Tetragonal In2ScAg2Pd from first principles

In2ScAg2Pd was derived from Mg2ScPd3 (P4/mmm) by replacing Mg by In, then replacing 66.7% of the Pd by Ag in an ordered pattern.

r2SCAN: meta-GGA DFT (VASP), gave the structure
HSE06: hybrid DFT (VASP), at the r2SCAN geometry
PBEsol: plane-wave DFT (VASP), relaxed for itself
MACE-MPA-0: machine-learned potential, relaxed for itself

Computing times, on virtual CPUs of a shared Intel Xeon server
Method | k-points | One run
r2SCAN (VASP) | 7×7×7 | not given
r2SCAN (GPAW) | 7×7×7 | 40 min on 8 CPUs
PBEsol (VASP) | 7×7×7 | not given
OFR2 (VASP) | 7×7×7 | not given
LAK (VASP) | 7×7×7 | not given
HSE06 (VASP) | 6×6×6 | not given
MACE-MPA-0 | n/a | under 1 s on 1 CPU
One run is the wall time to compute the 12-atom cell from scratch, at fixed geometry with those k-points, plus any analysis of its bands, orbitals and charges, which differs between methods. HSE06 (VASP) takes its exact exchange from every second k-point along each axis.

HSE06 tends to make a metal's bands too wide and its moments too large, so a GGA is often nearer to measurement. The density of states is a broadened average over interpolated bands, and can be 20% or more from the value at the Fermi level itself.

The crystal is tetragonal (I4/mmm). Its primitive cell in fractional coordinates:
a, b, c = 4.983, 4.983, 9.973 Å; α, β, γ = 104.47°, 104.47°, 90°
In 0.1635 0.1635 0.327
In 0.6635 0.6635 0.327
In 0.3365 0.3365 0.673
In 0.8365 0.8365 0.673
Sc 0 0 0
Sc 0.5 0.5 0
Ag 0.25 0.75 0.5
Ag 0.75 0.25 0.5
Ag 0.0812 0.5812 0.1624
Ag 0.4188 0.9188 0.8376
Pd 0.5749 0.0749 0.1499
Pd 0.9251 0.4251 0.8501

At 0 K, MACE-MPA-0 finds no imaginary vibration in a supercell of 48 atoms. Its r2SCAN energy of mixing from In2ScPd3 and In2ScAg3 in the P4/mmm structure is −16 meV/atom.

Property | Method and value
Formation energy (eV/atom) | r2SCAN gives −0.343, PBEsol gives −0.338, MACE-MPA-0 gives −0.327
Volume per atom (Å³) | r2SCAN gives 19.30, PBEsol gives 18.73, MACE-MPA-0 gives 19.69
Bulk modulus (GPa) | MACE-MPA-0 gives 66
Density of states within 0.4 eV of E_F (states/eV per atom) | r2SCAN gives 0.28, HSE06 gives 0.22, PBEsol gives 0.30

It has no band gap in r2SCAN. It has none in HSE06 either.